Relaxed structures: Pd2Cu7Sn3

In Pd2Cu7Sn3, a fraction x of the Sn atoms was replaced by Al. Every composition used one cell of 12 atoms with 3 of these sites, and the atoms and the lattice relaxed.

Pd2Cu7Sn3 (Imm2), relaxed in PBEsol:
{"group": "Imm2", "cell": {"a": 3.836, "b": 11.554, "c": 7.702}, "sites": [["Cu", "2a", 0, 0, 0.4917], ["Cu", "2b", 0, 0.5, 0.2486], ["Cu", "2b", 0, 0.5, 0.7509], ["Cu", "4d", 0, 0.1619, 0.2494], ["Cu", "4d", 0, 0.3364, 0.5057], ["Pd", "4d", 0, 0.1663, 0.75], ["Sn", "2a", 0, 0, 0.0003], ["Sn", "4d", 0, 0.3333, 0.9991]]}
